Relaxed structures: Pt4CuZn3

In Pt4CuZn3, every Cu atom was replaced by Fe, Ag or Au. Each began in the structure of Pt4CuZn3, and the atoms and the lattice relaxed within its symmetry.

Pt4FeZn3 (I4/mmm), spin-polarized, relaxed in PBEsol (GPAW):
{"group": "I4/mmm", "cell": {"a": 3.978, "c": 14.075}, "sites": [["Fe", "2a", 0, 0, 0], ["Pt", "8g", 0, 0.5, 0.1236], ["Zn", "2b", 0, 0, 0.5], ["Zn", "4e", 0, 0, 0.2507]]}

Pt4AgZn3 (I4/mmm), relaxed in r2SCAN (VASP):
{"group": "I4/mmm", "cell": {"a": 4.032, "c": 14.504}, "sites": [["Ag", "2a", 0, 0, 0], ["Pt", "8g", 0, 0.5, 0.1322], ["Zn", "2b", 0, 0, 0.5], ["Zn", "4e", 0, 0, 0.2494]]}

Pt4AgZn3 (I4/mmm), relaxed in PBEsol (GPAW):
{"group": "I4/mmm", "cell": {"a": 4.012, "c": 14.36}, "sites": [["Ag", "2a", 0, 0, 0], ["Pt", "8g", 0, 0.5, 0.1318], ["Zn", "2b", 0, 0, 0.5], ["Zn", "4e", 0, 0, 0.2496]]}

Pt4AuZn3 (I4/mmm), relaxed in PBEsol (GPAW):
{"group": "I4/mmm", "cell": {"a": 4.015, "c": 14.463}, "sites": [["Au", "2a", 0, 0, 0], ["Pt", "8g", 0, 0.5, 0.1329], ["Zn", "2b", 0, 0, 0.5], ["Zn", "4e", 0, 0, 0.2499]]}

Pt4AgZn3 (I4/mmm), held on the lattice of Pt4CuZn3, relaxed in r2SCAN (VASP):
{"group": "I4/mmm", "cell": {"a": 4.016, "c": 13.902}, "sites": [["Ag", "2a", 0, 0, 0], ["Pt", "8g", 0, 0.5, 0.1319], ["Zn", "2b", 0, 0, 0.5], ["Zn", "4e", 0, 0, 0.2495]]}

Pt4AgZn3 (I4/mmm), held on the lattice of Pt4CuZn3, relaxed in PBEsol (GPAW):
{"group": "I4/mmm", "cell": {"a": 3.996, "c": 13.809}, "sites": [["Ag", "2a", 0, 0, 0], ["Pt", "8g", 0, 0.5, 0.1316], ["Zn", "2b", 0, 0, 0.5], ["Zn", "4e", 0, 0, 0.2497]]}
